Pb3Sn (C2/m)

This crystal was built from In3Sn (C2/m) by replacing In by Pb.

How was it computed?
The DFT code relaxed the cell in PBEsol, with the DFT code's soft PAW datasets, plane waves to 420 eV, Gaussian smearing of 0.1 eV. A copy was also relaxed with r2SCAN.

Computing times, on virtual CPUs of a shared Intel Xeon (Granite Rapids) server
Method | k-points | One run
PBEsol | 12×12×3 | 1.7 min on 1 CPU
r2SCAN | 12×12×3 | 79 s on 1 CPU
One run is the wall time to compute the 4-atom cell from scratch, at fixed geometry with those k-points, plus any analysis of its bands, orbitals and charges, which differs between methods.

The density of states is a broadened average over interpolated bands, and can be 20% or more from the value at the Fermi level itself. PBEsol: This metal's shear constants change too much with the k-mesh or smearing to give. The Fermi velocity is from interpolated bands, which at times puts it 10 to 20% too low.

What does the calculation predict?
Formation energy (eV/atom): PBEsol gives −0.002, r2SCAN gives 0.058
Volume per atom (Å³): PBEsol gives 29.21, r2SCAN gives 30.28
Bulk modulus (GPa): PBEsol gives 49, r2SCAN gives 45
Density of states at E_F (states/eV per atom): PBEsol gives 0.52, r2SCAN gives 0.49
Highest phonon at Γ (cm⁻¹): PBEsol gives 95, r2SCAN gives 89
Mean Fermi velocity (10⁵ m/s): PBEsol gives 11.5, r2SCAN gives 12.0

It has no band gap in PBEsol, and the states at the Fermi level are mainly Pb p and Sn p.

What is known of its stability?
At 0 K, PBEsol finds no imaginary vibration at the zone centre. The machine-learned potential PET-OMAD-S relaxes the crystal into a higher symmetry, or very nearly so.

Where are the atoms?
The crystal is monoclinic (C2/m). Its primitive cell in extended XYZ format, in Å:
4
Lattice="2.97 -1.7692 -0.0554 2.97 1.7692 -0.0554 -3.2248 0 11.177" pbc="T T T"
Pb 0.556 0 8.409
Pb -1.612 0 5.588
Pb 2.16 0 2.657
Sn 0 0 0